Computed properties of ScMnPd2 (P4/mmm)

ScMnPd2 was modelled from ScMnPt2 (P4/mmm) by replacing Pt by Pd.

Method
The geometry is from PBEsol (VASP, 500 eV cutoff) under symmetry constraints. Values from the machine-learned potential MACE-MPA-0 follow a separate relaxation.

Computing times, on virtual CPUs of a shared Intel Xeon server
Method | k-points | One run
PBEsol (VASP) | 9×9×10 | not given
r2SCAN (VASP) | 9×9×10 | not given
MS1 (VASP) | 9×9×10 | not given
MACE-MPA-0 | n/a | under 1 s on 1 CPU
PBEsol+DMFT (w2dynamics) | 14×14×14 | 12 min on 8 CPUs
One run is the wall time to compute the 4-atom cell from scratch, at fixed geometry with those k-points, plus any analysis of its bands, orbitals and charges, which differs between methods. DMFT's k-points and times are for primitive cells, which can have fewer atoms, and one run covers its bands and all the iterations of its loop.

The formation energy's elemental references include antiferromagnetic fcc Mn. The anisotropy is the energy with the spins across an axis, as a mean over such directions, less that with them along it. Here that axis is the crystal's main axis of symmetry. It is the spin-orbit part alone, with no dipolar or shape energy, for a perfectly ordered crystal at 0 K, from the magnetic force theorem on a finer k-mesh than the one listed (in the first method, 16×16×18). In tests on 17 metals, PBEsol gave the measured sign for 16, but came within a factor of two for only 10. Bulk ScMnPd2 was computed with parallel spins. At its relaxed geometry under PBEsol, the lower of two antiparallel starts ends about 40 meV per magnetic atom higher, and no other order was tried.

Structure
data_ScMnPd2
_symmetry_space_group_name_H-M 'P4/mmm'
_symmetry_Int_Tables_number 123
_cell_length_a 4.086
_cell_length_b 4.086
_cell_length_c 3.686
_cell_angle_alpha 90
_cell_angle_beta 90
_cell_angle_gamma 90
loop_
_atom_site_label
_atom_site_fract_x
_atom_site_fract_y
_atom_site_fract_z
Sc1 0 0 0
Mn1 0.5 0.5 0
Pd1 0 0.5 0.5

Properties
Property | Method and value
Formation energy (eV/atom) | PBEsol gives −0.556, MACE-MPA-0 gives −0.609
Spin moment per atom (μB) | PBEsol gives 0.96
Volume per atom (Å³) | PBEsol gives 15.39, MACE-MPA-0 gives 16.21
Magnetocrystalline anisotropy (positive for an easy axis), in meV/atom | PBEsol gives −0.049

It has no band gap in PBEsol. Dynamical mean-field theory (PBEsol+DMFT in w2dynamics; U = 6 eV and J = 0.76 eV on Mn d; U = 5.1 eV and J = 0.7 eV on Pd d) describes the paramagnet at 600 K. Such results depend on U and J. The paramagnet is a metal whose carriers scatter strongly off the large moments of Mn, so no mass enhancement is given. It has unscreened d moments of up to 3.6 μB.

Stability
At 0 K, PBEsol finds no imaginary vibration at the zone centre.